Relaxed structures: ZrPtNi2Si4

In ZrPtNi2Si4, every Zr atom was replaced by Ti or Hf. Each began in the structure of ZrPtNi2Si4, and the atoms and the lattice relaxed within its symmetry.

TiPtNi2Si4 (Pm), relaxed in r2SCAN (VASP):
{"group": "Pm", "cell": {"a": 5.094, "b": 3.545, "c": 6.386, "beta": 102.98}, "sites": [["Ni", "1b", 0.0178, 0.5, 0.7917], ["Ni", "1b", 0.5166, 0.5, 0.8198], ["Pt", "1a", 0.4597, 0, 0.3572], ["Si", "1a", 0.2102, 0, 0.6401], ["Si", "1a", 0.7342, 0, 0.7213], ["Si", "1b", 0.3286, 0.5, 0.1065], ["Si", "1b", 0.8258, 0.5, 0.4247], ["Ti", "1a", 0.9072, 0, 0.1387]]}

HfPtNi2Si4 (Pm), relaxed in r2SCAN (VASP):
{"group": "Pm", "cell": {"a": 5.058, "b": 3.508, "c": 6.701, "beta": 104.37}, "sites": [["Hf", "1a", 0.8849, 0, 0.1303], ["Ni", "1b", 0.0209, 0.5, 0.7892], ["Ni", "1b", 0.5281, 0.5, 0.8331], ["Pt", "1a", 0.4498, 0, 0.3558], ["Si", "1a", 0.2195, 0, 0.645], ["Si", "1a", 0.7272, 0, 0.7077], ["Si", "1b", 0.3435, 0.5, 0.1026], ["Si", "1b", 0.8261, 0.5, 0.4363]]}

TiPtNi2Si4 (Pm), held on the lattice of ZrPtNi2Si4, relaxed in r2SCAN (VASP):
{"group": "Pm", "cell": {"a": 5.1, "b": 3.524, "c": 6.683, "beta": 104.28}, "sites": [["Ni", "1b", 0.0202, 0.5, 0.7846], ["Ni", "1b", 0.5277, 0.5, 0.8373], ["Pt", "1a", 0.454, 0, 0.3564], ["Si", "1a", 0.22, 0, 0.6424], ["Si", "1a", 0.7289, 0, 0.7157], ["Si", "1b", 0.3291, 0.5, 0.1048], ["Si", "1b", 0.8249, 0.5, 0.4242], ["Ti", "1a", 0.8952, 0, 0.1346]]}

TiPtNi2Si4 (Pm), held on the lattice of ZrPtNi2Si4, relaxed in PBEsol (VASP):
{"group": "Pm", "cell": {"a": 5.085, "b": 3.498, "c": 6.68, "beta": 104.27}, "sites": [["Ni", "1b", 0.0203, 0.5, 0.7855], ["Ni", "1b", 0.5297, 0.5, 0.8407], ["Pt", "1a", 0.4532, 0, 0.3574], ["Si", "1a", 0.2212, 0, 0.6435], ["Si", "1a", 0.7288, 0, 0.715], ["Si", "1b", 0.325, 0.5, 0.1053], ["Si", "1b", 0.829, 0.5, 0.4212], ["Ti", "1a", 0.8929, 0, 0.1314]]}
